Relaxed structures: W

In pure W, a fraction x of the W atoms was replaced by Nb. Every composition used one cell of 8 atoms, and the atoms and the lattice relaxed.

W (Pm-3n), relaxed in revTPSS (VASP):
{"group": "Pm-3n", "cell": {"a": 5.01}, "sites": [["W", "2a", 0, 0, 0], ["W", "6c", 0, 0.5, 0.25]]}

NbW3 (Pm-3n), relaxed in revTPSS (VASP):
{"group": "Pm-3n", "cell": {"a": 5.076}, "sites": [["Nb", "2a", 0, 0, 0], ["W", "6c", 0, 0.5, 0.25]]}

NbW3 (Pm-3n), relaxed in HSE06 (our DFT code):
{"group": "Pm-3n", "cell": {"a": 5.096}, "sites": [["Nb", "2a", 0, 0, 0], ["W", "6c", 0, 0.5, 0.25]]}

NbW3 (Pm-3n), relaxed in HISS (our DFT code):
{"group": "Pm-3n", "cell": {"a": 5.091}, "sites": [["Nb", "2a", 0, 0, 0], ["W", "6c", 0, 0.5, 0.25]]}

Nb5W3 (R32), relaxed in PBEsol (our DFT code):
{"group": "R32", "cell": {"a": 7.332, "c": 8.845}, "sites": [["Nb", "6c", 0, 0, 0.2576], ["Nb", "9d", 0, 0.7534, 0], ["W", "9e", 0, 0.2553, 0.5]]}

Nb5W3 (R32), relaxed in revTPSS (VASP):
{"group": "R32", "cell": {"a": 7.397, "c": 8.787}, "sites": [["Nb", "6c", 0, 0, 0.2616], ["Nb", "9d", 0, 0.7554, 0], ["W", "9e", 0, 0.258, 0.5]]}

Nb5W3 (R32), relaxed in MS-B86bl (VASP):
{"group": "R32", "cell": {"a": 7.401, "c": 8.796}, "sites": [["Nb", "6c", 0, 0, 0.2616], ["Nb", "9d", 0, 0.756, 0], ["W", "9e", 0, 0.2584, 0.5]]}

Nb5W3 (R32), relaxed in HSE06 (our DFT code):
{"group": "R32", "cell": {"a": 7.436, "c": 8.741}, "sites": [["Nb", "6c", 0, 0, 0.268], ["Nb", "9d", 0, 0.7601, 0], ["W", "9e", 0, 0.2638, 0.5]]}

Nb5W3 (R32), relaxed in HISS (our DFT code):
{"group": "R32", "cell": {"a": 7.437, "c": 8.721}, "sites": [["Nb", "6c", 0, 0, 0.2697], ["Nb", "9d", 0, 0.7612, 0], ["W", "9e", 0, 0.2651, 0.5]]}

Nb5W3 (R32), relaxed in LDA (SIESTA):
{"group": "R32", "cell": {"a": 7.313, "c": 8.737}, "sites": [["Nb", "6c", 0, 0, 0.2577], ["Nb", "9d", 0, 0.7537, 0], ["W", "9e", 0, 0.2547, 0.5]]}

Nb3W (Pm-3n), relaxed in r2SCAN (our DFT code):
{"group": "Pm-3n", "cell": {"a": 5.218}, "sites": [["Nb", "6c", 0, 0.5, 0.25], ["W", "2a", 0, 0, 0]]}

Nb3W (Pm-3n), relaxed in PBEsol (our DFT code):
{"group": "Pm-3n", "cell": {"a": 5.175}, "sites": [["Nb", "6c", 0, 0.5, 0.25], ["W", "2a", 0, 0, 0]]}

Nb3W (Pm-3n), relaxed in revTPSS (VASP):
{"group": "Pm-3n", "cell": {"a": 5.203}, "sites": [["Nb", "6c", 0, 0.5, 0.25], ["W", "2a", 0, 0, 0]]}

Nb3W (Pm-3n), relaxed in HSE06 (our DFT code):
{"group": "Pm-3n", "cell": {"a": 5.201}, "sites": [["Nb", "6c", 0, 0.5, 0.25], ["W", "2a", 0, 0, 0]]}

Nb3W (Pm-3n), relaxed in HISS (our DFT code):
{"group": "Pm-3n", "cell": {"a": 5.2}, "sites": [["Nb", "6c", 0, 0.5, 0.25], ["W", "2a", 0, 0, 0]]}

Nb (Pm-3n), relaxed in revTPSS (VASP):
{"group": "Pm-3n", "cell": {"a": 5.28}, "sites": [["Nb", "2a", 0, 0, 0], ["Nb", "6c", 0, 0.5, 0.25]]}

Nb (Pm-3n), relaxed in MS-B86bl (VASP):
{"group": "Pm-3n", "cell": {"a": 5.269}, "sites": [["Nb", "2a", 0, 0, 0], ["Nb", "6c", 0, 0.5, 0.25]]}

Nb (Pm-3n), relaxed in HISS (our DFT code):
{"group": "Pm-3n", "cell": {"a": 5.282}, "sites": [["Nb", "2a", 0, 0, 0], ["Nb", "6c", 0, 0.5, 0.25]]}
